Computed properties of Rh3Co (P63/mmc)

The starting structure is a calculated one from the Alexandria database (agm002144642).

How was it computed?
We optimised the atoms and lattice with plane-wave PBEsol in VASP, keeping the symmetry. We then ran r2SCAN-L (VASP) and r2SCAN (GPAW) on the result. For comparison we relaxed it with the machine-learned potential PET-OMat-S.

Computing times, on virtual CPUs of a shared Intel Xeon server
Method | k-points | One run
PBEsol (VASP) | 9×9×9 | not given
r2SCAN-L (VASP) | 9×9×9 | not given
r2SCAN (GPAW) | 9×9×9 | 6.4 min on 8 CPUs
PET-OMat-S | n/a | under 1 s on 1 CPU
PBEsol+DMFT (w2dynamics) | 10×10×10 | not given
One run is the wall time to compute the 8-atom cell from scratch, at fixed geometry with those k-points, plus any analysis of its bands, orbitals and charges, which differs between methods. DMFT's k-points and times are for primitive cells, which can have fewer atoms, and one run covers its bands and all the iterations of its loop.

r2SCAN-L is an orbital-free form of r2SCAN, which takes the density's Laplacian in place of the kinetic energy density. The density of states is a broadened average over interpolated bands, and can be 20% or more from the value at the Fermi level itself. Bulk Rh3Co was computed with parallel spins. At its relaxed geometry under PBEsol, one antiparallel start ends within 15 meV per magnetic atom, so the true order is left open.

Where are the atoms?
Hexagonal, P63/mmc (No. 194), with a = 5.298 Å, c = 4.255 Å
Co 2d (2/3, 1/3, 1/4)
Rh 6h (0.1687, 0.3375, 1/4)

What does the calculation predict?
Property | Method and value
Formation energy (eV/atom) | PBEsol gives 0.050, PET-OMat-S gives 0.040
Spin moment per atom (μB) | PBEsol gives 0.81, r2SCAN-L gives 0.89, r2SCAN gives 0.95
Volume per atom (Å³) | PBEsol gives 12.93, PET-OMat-S gives 13.44
Bulk modulus (GPa) | PET-OMat-S gives 216
Density of states at E_F (states/eV per atom) | PBEsol gives 1.28, r2SCAN-L gives 1.01, r2SCAN gives 0.82

It has no band gap in PBEsol, and the states at the Fermi level are mainly Rh d and Co d. In Quantum ESPRESSO, PBEsol converged to another spin state. Dynamical mean-field theory (PBEsol+DMFT in w2dynamics; U = 7.3 eV and J = 0.88 eV on Co d; U = 4.5 eV and J = 0.67 eV on Rh d) describes the paramagnet at 600 K. Such results depend on U and J. The paramagnet is a metal whose quasiparticles are damped, so its mass enhancement is rough. It has a mass enhancement of 1.7 and unscreened d moments of up to 1.0 μB.

What is known of its stability?
At 0 K, PET-OMat-S finds no imaginary vibration in a supercell of 64 atoms. In PBEsol it is unstable against its elements.